Orthorhombic Ca8MgZn5 from first principles

Ca8MgZn5 was derived from Ca4Mg3 (I4/mmm) by replacing 83.3% of the Mg by Zn in an ordered pattern.

Structure relaxed by r2SCAN in the program VASP. Also run on that structure: GAM (VASP). Relaxed separately: PBEsol (VASP) and the machine-learned potential MACE-MPA-0.

Computing times, on virtual CPUs of a shared AMD EPYC server
Method | k-points | One run
r2SCAN (VASP) | 6×6×6 | 9.2 min on 16 CPUs
PBEsol (VASP) | 6×6×6 | 3.4 min on 12 CPUs
GAM (VASP) | 6×6×6 | 5.4 min on 8 CPUs
MACE-MPA-0 | n/a | under 1 s on 1 CPU
One run is the wall time to compute the 14-atom cell from scratch, at fixed geometry with those k-points, plus any analysis of its bands, orbitals and charges, which differs between methods.

GAM is a nonseparable gradient functional of the Minnesota family, made for molecules, including those with transition metals. The density of states is a broadened average over interpolated bands, and can be 20% or more from the value at the Fermi level itself.

Formation energy (eV/atom): r2SCAN gives −0.123, PBEsol gives −0.116, MACE-MPA-0 gives −0.140
Volume per atom (Å³): r2SCAN gives 28.46, PBEsol gives 27.34, MACE-MPA-0 gives 28.78
Density of states within 0.4 eV of E_F (states/eV per atom): r2SCAN gives 0.62, PBEsol gives 0.68, GAM gives 0.70

It has no band gap in r2SCAN, and the states at the Fermi level are mainly Ca d and Zn p.

At 0 K, MACE-MPA-0 finds a vibration that is very soft or unstable.

data_Ca8MgZn5
_symmetry_space_group_name_H-M 'Amm2'
_symmetry_Int_Tables_number 38
_cell_length_a 5.163
_cell_length_b 5.167
_cell_length_c 29.866
_cell_angle_alpha 90
_cell_angle_beta 90
_cell_angle_gamma 90
loop_
_atom_site_label
_atom_site_fract_x
_atom_site_fract_y
_atom_site_fract_z
Zn1 0 0 0.0008
Zn2 0.5 0 0.4991
Zn3 0 0 0.7257
Mg1 0.5 0 0.2334
Zn4 0.5 0 0.7729
Zn5 0 0 0.2729
Ca1 0 0 0.8305
Ca2 0.5 0 0.3401
Ca3 0.5 0 0.6627
Ca4 0 0 0.1625
Ca5 0 0 0.5596
Ca6 0.5 0 0.0601
Ca7 0.5 0 0.94
Ca8 0 0 0.4399